Relaxed structures: GdTaO4

In GdTaO4, one Gd atom in 4 was replaced by Sc or Bi. All runs used one cell of 24 atoms, in which the atoms and the lattice relaxed.

GdTaO4 (C2/c), spin-polarized, relaxed in N12 (VASP):
{"group": "C2/c", "cell": {"a": 7.028, "b": 11.031, "c": 5.058, "beta": 130.52}, "sites": [["Gd", "4e", 0, 0.1314, 0.25], ["O", "8f", 0.1548, 0.2919, 0.6605], ["O", "8f", 0.2397, 0.4688, 0.2058], ["Ta", "4e", 0, 0.3988, 0.75]]}

Sc substituting for Gd in GdTaO4 (C2/c), 1 in 4, spin-polarized, relaxed in PBEsol (our DFT code):
24
Lattice="-0.2167 -5.4459 -3.8249 -0.2167 5.4459 -3.8249 6.9253 0 -0.0344" pbc="T T T"
O 3.968 -0.316 -6.857
Ta 2.218 1.09 -6.707
O 0.468 -0.316 -6.556
O 1.961 -2.317 -5.217
O 5.431 3.135 -5.104
O 2.377 0.392 -4.877
Gd 4.036 -1.437 -4.805
Ta 0.614 -1.094 -4.772
Gd 0.617 4.009 -4.783
O 5.76 0.312 -4.663
O 6.146 -2.311 -4.519
O 2.692 3.129 -4.371
O 3.8 -3.124 -3.196
O 0.429 2.228 -3.189
O 0.805 -0.337 -3.004
Gd 5.897 -4.001 -2.899
Ta 5.897 1.103 -2.899
Sc 2.434 1.476 -2.882
O 4.064 -0.337 -2.759
O 1.069 -3.124 -2.567
O 4.44 2.228 -2.574
O 6.034 0.312 -1.135
Ta 4.255 -1.094 -0.991
O 2.492 0.392 -0.886

Sc substituting for Gd in GdTaO4 (C2/c), 1 in 4, spin-polarized, relaxed in N12 (VASP):
24
Lattice="-0.2157 -5.4503 -3.7978 -0.2157 5.4503 -3.7978 6.952 0 -0.0373" pbc="T T T"
O 3.998 -0.316 -6.83
Ta 2.229 1.112 -6.66
O 0.461 -0.316 -6.49
O 1.973 -2.307 -5.18
O 5.451 3.15 -5.067
O 2.409 0.404 -4.86
Gd 4.054 -1.429 -4.772
Gd 0.62 4.022 -4.751
Ta 0.622 -1.114 -4.741
O 5.769 0.314 -4.609
O 6.175 -2.3 -4.493
O 2.702 3.143 -4.343
O 3.815 -3.137 -3.174
O 0.434 2.213 -3.164
O 0.837 -0.346 -3.004
Gd 5.921 -4.013 -2.881
Ta 5.921 1.123 -2.881
Sc 2.445 1.463 -2.862
O 4.053 -0.346 -2.72
O 1.075 -3.137 -2.551
O 4.456 2.213 -2.561
O 6.073 0.314 -1.153
Ta 4.268 -1.114 -0.984
O 2.481 0.404 -0.865

Sc substituting for Gd in GdTaO4 (C2/c), 1 in 4, spin-polarized, relaxed in r2SCAN (VASP):
24
Lattice="-0.2185 -5.4842 -3.8381 -0.2185 5.4842 -3.8381 6.988 0 -0.0347" pbc="T T T"
O 4.011 -0.323 -6.892
Ta 2.238 1.11 -6.73
O 0.465 -0.323 -6.567
O 1.979 -2.327 -5.229
O 5.478 3.166 -5.123
O 2.412 0.401 -4.905
Gd 4.072 -1.442 -4.821
Ta 0.622 -1.114 -4.79
Gd 0.622 4.042 -4.8
O 5.803 0.32 -4.666
O 6.205 -2.318 -4.533
O 2.715 3.157 -4.392
O 3.833 -3.154 -3.208
O 0.428 2.239 -3.199
O 0.828 -0.345 -3.027
Gd 5.951 -4.035 -2.909
Ta 5.951 1.123 -2.909
Sc 2.457 1.474 -2.892
O 4.086 -0.345 -2.756
O 1.08 -3.154 -2.575
O 4.485 2.239 -2.585
O 6.098 0.32 -1.151
Ta 4.292 -1.114 -0.994
O 2.502 0.401 -0.878

Sc substituting for Gd in GdTaO4 (C2/c), 1 in 4, spin-polarized, relaxed in HSE06 (our DFT code):
24
Lattice="-0.2273 -5.4873 -3.8397 -0.2273 5.4873 -3.8397 6.9586 0 -0.0171" pbc="T T T"
O 3.966 -0.323 -6.878
Ta 2.212 1.092 -6.726
O 0.457 -0.323 -6.574
O 1.949 -2.312 -5.234
O 5.437 3.183 -5.111
O 2.372 0.401 -4.895
Gd 4.042 -1.449 -4.809
Ta 0.602 -1.097 -4.792
Gd 0.609 4.038 -4.803
O 5.779 0.323 -4.661
O 6.173 -2.305 -4.518
O 2.701 3.175 -4.378
O 3.8 -3.172 -3.204
O 0.415 2.22 -3.198
O 0.781 -0.357 -3.024
Gd 5.918 -4.027 -2.895
Ta 5.918 1.099 -2.895
Sc 2.439 1.517 -2.886
O 4.097 -0.357 -2.748
O 1.078 -3.172 -2.568
O 4.463 2.22 -2.575
O 6.057 0.323 -1.129
Ta 4.276 -1.097 -0.98
O 2.506 0.401 -0.877

Bi substituting for Gd in GdTaO4 (C2/c), 1 in 4, spin-polarized, relaxed in PBEsol (our DFT code):
24
Lattice="-0.2523 -5.5307 -3.8903 -0.2523 5.5307 -3.8903 7.0155 0 0.0248" pbc="T T T"
O 4.009 -0.344 -6.929
Ta 2.189 1.089 -6.799
O 0.369 -0.344 -6.669
O 1.934 -2.299 -5.197
O 5.453 3.215 -5.184
O 2.339 0.31 -5.024
Ta 0.533 -1.084 -4.875
Gd 0.558 4.071 -4.873
Gd 4.072 -1.46 -4.834
O 5.771 0.346 -4.707
O 6.193 -2.316 -4.499
O 2.697 3.231 -4.51
O 3.817 -3.226 -3.257
O 0.284 2.324 -3.283
O 0.655 -0.365 -3.073
Gd 5.949 -4.061 -2.896
Ta 5.949 1.066 -2.896
Bi 2.442 1.542 -2.908
O 4.228 -0.365 -2.744
O 1.066 -3.226 -2.56
O 4.6 2.324 -2.534
O 6.128 0.346 -1.085
Ta 4.35 -1.084 -0.942
O 2.544 0.31 -0.792

Bi substituting for Gd in GdTaO4 (C2/c), 1 in 4, spin-polarized, relaxed in N12 (VASP):
24
Lattice="-0.2493 -5.5367 -3.8636 -0.2493 5.5367 -3.8636 7.0474 0 0.0171" pbc="T T T"
O 4.055 -0.35 -6.911
Ta 2.207 1.115 -6.755
O 0.358 -0.35 -6.599
O 1.947 -2.289 -5.164
O 5.482 3.231 -5.154
O 2.38 0.321 -5.014
Gd 4.096 -1.452 -4.81
Ta 0.543 -1.109 -4.841
Gd 0.566 4.085 -4.836
O 5.781 0.35 -4.658
O 6.228 -2.306 -4.476
O 2.715 3.248 -4.482
O 0.289 2.31 -3.255
O 3.837 -3.24 -3.237
O 0.688 -0.366 -3.075
Gd 5.98 -4.077 -2.883
Ta 5.98 1.087 -2.883
Bi 2.456 1.525 -2.891
O 4.223 -0.366 -2.708
O 1.075 -3.24 -2.546
O 4.622 2.31 -2.527
O 6.178 0.35 -1.108
Ta 4.368 -1.109 -0.942
O 2.532 0.321 -0.769

Bi substituting for Gd in GdTaO4 (C2/c), 1 in 4, spin-polarized, relaxed in r2SCAN (VASP):
24
Lattice="-0.2561 -5.5651 -3.9043 -0.2561 5.5651 -3.9043 7.0722 0 0.0279" pbc="T T T"
O 4.048 -0.354 -6.962
Ta 2.204 1.106 -6.822
O 0.36 -0.354 -6.682
O 1.945 -2.309 -5.22
O 5.494 3.24 -5.194
O 2.362 0.319 -5.051
Ta 0.536 -1.102 -4.892
Gd 0.562 4.101 -4.89
Gd 4.102 -1.464 -4.849
O 5.808 0.355 -4.711
O 6.242 -2.325 -4.517
O 2.719 3.256 -4.52
O 3.845 -3.251 -3.262
O 0.287 2.329 -3.292
O 0.662 -0.374 -3.094
Gd 5.996 -4.09 -2.904
Ta 5.996 1.082 -2.904
Bi 2.46 1.556 -2.918
O 4.258 -0.374 -2.742
O 1.075 -3.251 -2.573
O 4.633 2.329 -2.543
O 6.184 0.355 -1.096
Ta 4.384 -1.102 -0.943
O 2.559 0.319 -0.784

Bi substituting for Gd in GdTaO4 (C2/c), 1 in 4, spin-polarized, relaxed in HSE06 (our DFT code):
24
Lattice="-0.2659 -5.5629 -3.9078 -0.2659 5.5629 -3.9078 7.0467 0 0.0473" pbc="T T T"
O 4.007 -0.352 -6.953
Ta 2.177 1.087 -6.821
O 0.347 -0.352 -6.689
O 1.915 -2.298 -5.238
O 5.453 3.251 -5.18
O 2.322 0.315 -5.05
Ta 0.517 -1.083 -4.896
Gd 0.547 4.094 -4.896
Gd 4.074 -1.469 -4.838
O 5.787 0.354 -4.7
O 6.214 -2.312 -4.507
O 2.705 3.265 -4.496
O 3.813 -3.262 -3.254
O 0.273 2.31 -3.299
O 0.63 -0.38 -3.096
Gd 5.966 -4.079 -2.889
Ta 5.966 1.064 -2.889
Bi 2.443 1.593 -2.913
O 4.256 -0.38 -2.731
O 1.073 -3.262 -2.572
O 4.613 2.31 -2.527
O 6.146 0.354 -1.078
Ta 4.369 -1.083 -0.93
O 2.564 0.315 -0.776
